Magnetic moments of EuPd2Zn2Al (P6/mmm)

The starting structure is that of EuPd2Al3 (P6/mmm), with the Al on one of its sites replaced by Zn.

VASP relaxed the atoms and the lattice in PBE+U, with PBE PAW potentials (Al, Zn, Pd, Eu), a 520 eV cutoff, Gaussian smearing of 0.1 eV, U = 6 eV on Eu f and 3×3×6 k-points along the computed cell's own vectors. The spins are collinear and spin–orbit coupling is left out, so no moment has an orbital part. An atom's moment is the part within a sphere round it, so the atoms' moments needn't add up to the cell's. In a test, a search of spin orders like the one below ended with antiparallel spins for three in four known antiferromagnets, and with parallel ones for seven in eight ferromagnets.

Computing times, on virtual CPUs of a shared server
Method | k-points | Work | Runs | Total CPU time
PBE+U (VASP) | 3×3×6 | 1 cell of 18 atoms, relaxed | 8 | 22 h
A total includes any relaxation, mostly from another method's geometry, and further runs for band edges, spin states, other properties or references, whose cells and meshes can differ.

The PBE+U formation energy is against the pure elements, each relaxed by the same method, and has no fitted corrections. In a test on known compounds, such values lay typically 0.05 eV per atom from measured enthalpies, and over 0.18 in one case of ten. It doesn't show whether the crystal is stable against other compounds.

The crystal is hexagonal (P6/mmm). Its 18-atom cell in fractional coordinates:
a, b, c = 9.404, 9.404, 4.406 Å; α, β, γ = 90°, 90°, 120°
Al 0.5 0.5 0
Al 0.5 0 0
Al 0 0.5 0
Zn 0.7013 0.7013 0.5
Zn 0.2987 0 0.5
Zn 0 0.2987 0.5
Zn 0.2987 0.2987 0.5
Zn 0.7013 0 0.5
Zn 0 0.7013 0.5
Pd 0.8126 0.1874 0
Pd 0.8126 0.6252 0
Pd 0.3748 0.1874 0
Pd 0.1874 0.8126 0
Pd 0.6252 0.8126 0
Pd 0.1874 0.3748 0
Eu 0.6667 0.3333 0.5
Eu 0.3333 0.6667 0.5
Eu 0 0 0

Spin moments in μB, in the same order of atoms:
PBE+U: 0.00 0.00 0.00 0.00 0.00 0.00 0.00 0.00 0.00 0.00 0.00 0.00 0.00 0.00 0.00 6.71 −6.71 6.73

Property | Method and value
Net spin moment of the 18-atom cell | PBE+U gives 7.13 μB
Formation energy | PBE+U gives −0.615 eV/atom
Volume | PBE+U gives 18.75 Å³ per atom

In PBE+U the state given has antiparallel spins that don't cancel, and no gap or one of under 0.1 eV. Its spins started with sizes of 7 μB on Eu. The crystal was first relaxed from a start with parallel spins, and two other patterns of signs were then tried at that geometry. The lower lay 2 meV per atom of Eu below the first state, so it was relaxed in its turn and is the one given. The first had parallel spins, with a net moment of 21.37 μB for this cell. So small a difference leaves the true order open. The relaxation kept the symmetry of the atoms and their starting spins. Any distortions of under 0.02 Å were then averaged out.